Relaxed structures: LiCa2NTe

In LiCa2NTe, every Te atom was replaced by S or Se. Each began in the structure of LiCa2NTe, and the atoms and the lattice relaxed within its symmetry.

LiCa2NTe (P4/mmm), relaxed in WC (GPAW):
{"group": "P4/mmm", "cell": {"a": 4.838, "c": 4.263}, "sites": [["Ca", "2e", 0, 0.5, 0.5], ["Li", "1a", 0, 0, 0], ["N", "1b", 0, 0, 0.5], ["Te", "1c", 0.5, 0.5, 0]]}

LiCa2NTe (P4/mmm), relaxed in LAK (VASP):
{"group": "P4/mmm", "cell": {"a": 4.927, "c": 4.302}, "sites": [["Ca", "2e", 0, 0.5, 0.5], ["Li", "1a", 0, 0, 0], ["N", "1b", 0, 0, 0.5], ["Te", "1c", 0.5, 0.5, 0]]}

LiCa2NTe (P4/mmm), relaxed in PBEsol+D3 (SIESTA):
{"group": "P4/mmm", "cell": {"a": 4.801, "c": 4.22}, "sites": [["Ca", "2e", 0, 0.5, 0.5], ["Li", "1a", 0, 0, 0], ["N", "1b", 0, 0, 0.5], ["Te", "1c", 0.5, 0.5, 0]]}

LiCa2NS (P4/mmm), relaxed in WC (GPAW):
{"group": "P4/mmm", "cell": {"a": 4.717, "c": 3.903}, "sites": [["Ca", "2e", 0, 0.5, 0.5], ["Li", "1a", 0, 0, 0], ["N", "1b", 0, 0, 0.5], ["S", "1c", 0.5, 0.5, 0]]}

LiCa2NS (P4/mmm), relaxed in LAK (VASP):
{"group": "P4/mmm", "cell": {"a": 4.783, "c": 3.901}, "sites": [["Ca", "2e", 0, 0.5, 0.5], ["Li", "1a", 0, 0, 0], ["N", "1b", 0, 0, 0.5], ["S", "1c", 0.5, 0.5, 0]]}

LiCa2NS (P4/mmm), relaxed in PBEsol+D3 (SIESTA):
{"group": "P4/mmm", "cell": {"a": 4.689, "c": 3.852}, "sites": [["Ca", "2e", 0, 0.5, 0.5], ["Li", "1a", 0, 0, 0], ["N", "1b", 0, 0, 0.5], ["S", "1c", 0.5, 0.5, 0]]}

LiCa2NSe (P4/mmm), relaxed in WC (GPAW):
{"group": "P4/mmm", "cell": {"a": 4.765, "c": 4.015}, "sites": [["Ca", "2e", 0, 0.5, 0.5], ["Li", "1a", 0, 0, 0], ["N", "1b", 0, 0, 0.5], ["Se", "1c", 0.5, 0.5, 0]]}

LiCa2NSe (P4/mmm), relaxed in LAK (VASP):
{"group": "P4/mmm", "cell": {"a": 4.837, "c": 4.021}, "sites": [["Ca", "2e", 0, 0.5, 0.5], ["Li", "1a", 0, 0, 0], ["N", "1b", 0, 0, 0.5], ["Se", "1c", 0.5, 0.5, 0]]}

LiCa2NSe (P4/mmm), relaxed in PBEsol+D3 (SIESTA):
{"group": "P4/mmm", "cell": {"a": 4.735, "c": 3.965}, "sites": [["Ca", "2e", 0, 0.5, 0.5], ["Li", "1a", 0, 0, 0], ["N", "1b", 0, 0, 0.5], ["Se", "1c", 0.5, 0.5, 0]]}

LiCa2NSe (P4/mmm), held on the lattice of LiCa2NTe, relaxed in r2SCAN (VASP):
{"group": "P4/mmm", "cell": {"a": 4.888, "c": 4.269}, "sites": [["Ca", "2e", 0, 0.5, 0.5], ["Li", "1a", 0, 0, 0], ["N", "1b", 0, 0, 0.5], ["Se", "1c", 0.5, 0.5, 0]]}

LiCa2NSe (P4/mmm), held on the lattice of LiCa2NTe, relaxed in PBEsol (Quantum ESPRESSO):
{"group": "P4/mmm", "cell": {"a": 4.831, "c": 4.231}, "sites": [["Ca", "2e", 0, 0.5, 0.5], ["Li", "1a", 0, 0, 0], ["N", "1b", 0, 0, 0.5], ["Se", "1c", 0.5, 0.5, 0]]}

LiCa2NSe (P4/mmm), held on the lattice of LiCa2NTe, relaxed in WC (GPAW):
{"group": "P4/mmm", "cell": {"a": 4.838, "c": 4.263}, "sites": [["Ca", "2e", 0, 0.5, 0.5], ["Li", "1a", 0, 0, 0], ["N", "1b", 0, 0, 0.5], ["Se", "1c", 0.5, 0.5, 0]]}

LiCa2NSe (P4/mmm), held on the lattice of LiCa2NTe, relaxed in LAK (VASP):
{"group": "P4/mmm", "cell": {"a": 4.927, "c": 4.302}, "sites": [["Ca", "2e", 0, 0.5, 0.5], ["Li", "1a", 0, 0, 0], ["N", "1b", 0, 0, 0.5], ["Se", "1c", 0.5, 0.5, 0]]}

LiCa2NSe (P4/mmm), held on the lattice of LiCa2NTe, relaxed in PBEsol+D3 (SIESTA):
{"group": "P4/mmm", "cell": {"a": 4.801, "c": 4.222}, "sites": [["Ca", "2e", 0, 0.5, 0.5], ["Li", "1a", 0, 0, 0], ["N", "1b", 0, 0, 0.5], ["Se", "1c", 0.5, 0.5, 0]]}
